Relaxed structures: Ag3Cu3Sn2

A uniaxial stress strained Ag3Cu3Sn2 along [010]. Positive strain is tensile. Indices refer to the conventional cell of the ordered crystal (Amm2). The atoms and the rest of the lattice relaxed, so that the only stress is the imposed one.

Ag3Cu3Sn2 (Amm2), -0.5% uniaxial strain along [010], relaxed in PBE (VASP):
{"group": "Amm2", "cell": {"a": 4.512, "b": 11.743, "c": 10.372}, "sites": [["Ag", "4d", 0, 0.1234, 0.0923], ["Ag", "4d", 0, 0.2454, 0.3486], ["Ag", "4e", 0.5, 0.1217, 0.9259], ["Cu", "2b", 0.5, 0, 0.1801], ["Cu", "2b", 0.5, 0, 0.6318], ["Cu", "4d", 0, 0.115, 0.5714], ["Cu", "4e", 0.5, 0.1179, 0.4209], ["Sn", "2a", 0, 0, 0.3392], ["Sn", "2a", 0, 0, 0.8061], ["Sn", "4e", 0.5, 0.234, 0.6624]]}

Ag3Cu3Sn2 (Amm2), +0.5% uniaxial strain along [010], relaxed in PBE (VASP):
{"group": "Amm2", "cell": {"a": 4.492, "b": 11.861, "c": 10.342}, "sites": [["Ag", "4d", 0, 0.1228, 0.0924], ["Ag", "4d", 0, 0.2447, 0.3488], ["Ag", "4e", 0.5, 0.1213, 0.925], ["Cu", "2b", 0.5, 0, 0.1802], ["Cu", "2b", 0.5, 0, 0.6335], ["Cu", "4d", 0, 0.1141, 0.5714], ["Cu", "4e", 0.5, 0.1171, 0.4216], ["Sn", "2a", 0, 0, 0.339], ["Sn", "2a", 0, 0, 0.8067], ["Sn", "4e", 0.5, 0.2335, 0.661]]}

Ag3Cu3Sn2 (Amm2), +1% uniaxial strain along [010], relaxed in PBE (VASP):
{"group": "Amm2", "cell": {"a": 4.482, "b": 11.92, "c": 10.331}, "sites": [["Ag", "4d", 0, 0.1226, 0.0925], ["Ag", "4d", 0, 0.2443, 0.349], ["Ag", "4e", 0.5, 0.1211, 0.9246], ["Cu", "2b", 0.5, 0, 0.1802], ["Cu", "2b", 0.5, 0, 0.6344], ["Cu", "4d", 0, 0.1136, 0.5713], ["Cu", "4e", 0.5, 0.1166, 0.4221], ["Sn", "2a", 0, 0, 0.3389], ["Sn", "2a", 0, 0, 0.8071], ["Sn", "4e", 0.5, 0.2332, 0.6603]]}

Ag3Cu3Sn2 (Amm2), +1% uniaxial strain along [010], other dimensions held, relaxed in PBE (VASP):
{"group": "Amm2", "cell": {"a": 4.502, "b": 11.92, "c": 10.356}, "sites": [["Ag", "4d", 0, 0.1228, 0.0924], ["Ag", "4d", 0, 0.2444, 0.3492], ["Ag", "4e", 0.5, 0.1212, 0.9248], ["Cu", "2b", 0.5, 0, 0.1802], ["Cu", "2b", 0.5, 0, 0.6339], ["Cu", "4d", 0, 0.1135, 0.5712], ["Cu", "4e", 0.5, 0.1165, 0.422], ["Sn", "2a", 0, 0, 0.3387], ["Sn", "2a", 0, 0, 0.8069], ["Sn", "4e", 0.5, 0.2332, 0.6605]]}
